Relaxed structures: InAlPAs

Hydrostatic pressure was applied to InAlPAs. The atoms and the lattice relaxed at each pressure.

InAlPAs (Pmm2), at 0.5 GPa, relaxed in PBE (VASP):
{"group": "Pmm2", "cell": {"a": 4.097, "b": 4.127, "c": 5.831}, "sites": [["Al", "1a", 0, 0, 0.9915], ["As", "1b", 0, 0.5, 0.227], ["In", "1d", 0.5, 0.5, 0.5093], ["P", "1c", 0.5, 0, 0.7721]]}

InAlPAs (Pmm2), at 1 GPa, relaxed in PBE (VASP):
{"group": "Pmm2", "cell": {"a": 4.087, "b": 4.117, "c": 5.815}, "sites": [["Al", "1a", 0, 0, 0.9915], ["As", "1b", 0, 0.5, 0.2269], ["In", "1d", 0.5, 0.5, 0.5094], ["P", "1c", 0.5, 0, 0.7722]]}

InAlPAs (Pmm2), at 2 GPa, relaxed in PBE (VASP):
{"group": "Pmm2", "cell": {"a": 4.068, "b": 4.098, "c": 5.786}, "sites": [["Al", "1a", 0, 0, 0.9915], ["As", "1b", 0, 0.5, 0.2267], ["In", "1d", 0.5, 0.5, 0.5095], ["P", "1c", 0.5, 0, 0.7723]]}
